Crystal record: Be2Zn4Se2TeS3 (Cm)

Be2Zn4Se2TeS3 was modelled from BeZn2SeTe2 (P3m1; itself made from ZnTe by substitution) by replacing 75% of the Te by S in an ordered pattern.

The geometry is from HSE06 (420 eV cutoff) under symmetry constraints. Single-point runs followed with r2SCAN+SOC. Values from r2SCAN and the machine-learned potential PET-OMat-S follow a separate relaxation.

Computing times, on virtual CPUs of a shared AMD EPYC server
Method | k-points | One run
HSE06 | 4×4×4 | 2.7 min on 2 CPUs
r2SCAN | 6×6×6 | 4 min on 1 CPU
r2SCAN+SOC | 6×6×6 | 3.1 min on 4 CPUs
PET-OMat-S | n/a | under 1 s on 1 CPU
One run is the wall time to compute the 12-atom cell from scratch, at fixed geometry with those k-points, plus any analysis of its bands, orbitals and charges, which differs between methods. Semilocal runs correct the energies, forces and stresses of HSE06 for a coarse k-mesh, and a single run's time leaves them out.

The formation energy's elemental references include the S8 molecule. The HSE06 k-mesh is coarse, which can put its gap about 0.05 eV off.

Property | Method and value
Band gap (eV) | HSE06 gives 2.65, r2SCAN gives 2.18, r2SCAN+SOC gives 2.06
Formation energy (eV/atom) | HSE06 gives −0.847, r2SCAN gives −0.852, PET-OMat-S gives −0.705
Volume per atom (Å³) | HSE06 gives 20.38, r2SCAN gives 20.19, PET-OMat-S gives 20.70
Bulk modulus (GPa) | PET-OMat-S gives 64
Harmonic-mean electron mass (m_e) | r2SCAN gives 0.206
Harmonic-mean hole mass (m_e) | r2SCAN gives 0.37
Shear modulus (GPa) | PET-OMat-S gives 34

In HSE06 the gap is direct in this ordered cell.

At 0 K, HSE06 finds no imaginary vibration at the zone centre.

Monoclinic, Cm (No. 8), with a = 20.101 Å, b = 3.861 Å, c = 6.680 Å, β = 109.4°
Be 2a (0.9148, 0, 0.554), 2a (0.4158, 0, 0.106)
Zn 2a (0.0791, 0, 0.416), 2a (0.5898, 0, 0.921), 2a (0.7510, 0, 0.749), 2a (0.2469, 0, 0.251)
Se 2a (0.7980, 0, 0.460), 2a (0.2984, 0, 0.971)
S 2a (0.6262, 0, 0.621), 2a (0.1252, 0, 0.131), 2a (0.9516, 0, 0.286)
Te 2a (0.4531, 0, 0.785)